Relaxed structures: Pb2GaTaN4

Hydrostatic pressure was applied to Pb2GaTaN4. The atoms and the lattice relaxed at each pressure.

Pb2GaTaN4 (P4mm), at 3 GPa, relaxed in PBEsol (Quantum ESPRESSO):
{"group": "P4mm", "cell": {"a": 3.871, "c": 7.639}, "sites": [["Ga", "1b", 0.5, 0.5, 0.4006], ["N", "1a", 0, 0, 0.8406], ["N", "1b", 0.5, 0.5, 0.151], ["N", "2c", 0, 0.5, 0.5027], ["Pb", "1a", 0, 0, 0.1528], ["Pb", "1b", 0.5, 0.5, 0.8586], ["Ta", "1a", 0, 0, 0.591]]}

Pb2GaTaN4 (P4mm), at 6 GPa, relaxed in PBEsol (Quantum ESPRESSO):
{"group": "P4mm", "cell": {"a": 3.847, "c": 7.582}, "sites": [["Ga", "1b", 0.5, 0.5, 0.4001], ["N", "1a", 0, 0, 0.843], ["N", "1b", 0.5, 0.5, 0.1499], ["N", "2c", 0, 0.5, 0.5019], ["Pb", "1a", 0, 0, 0.1543], ["Pb", "1b", 0.5, 0.5, 0.8572], ["Ta", "1a", 0, 0, 0.5918]]}

Pb2GaTaN4 (P4mm), at 9 GPa, relaxed in PBEsol (Quantum ESPRESSO):
{"group": "P4mm", "cell": {"a": 3.824, "c": 7.531}, "sites": [["Ga", "1b", 0.5, 0.5, 0.3995], ["N", "1a", 0, 0, 0.8453], ["N", "1b", 0.5, 0.5, 0.1487], ["N", "2c", 0, 0.5, 0.5011], ["Pb", "1a", 0, 0, 0.1558], ["Pb", "1b", 0.5, 0.5, 0.8558], ["Ta", "1a", 0, 0, 0.5926]]}
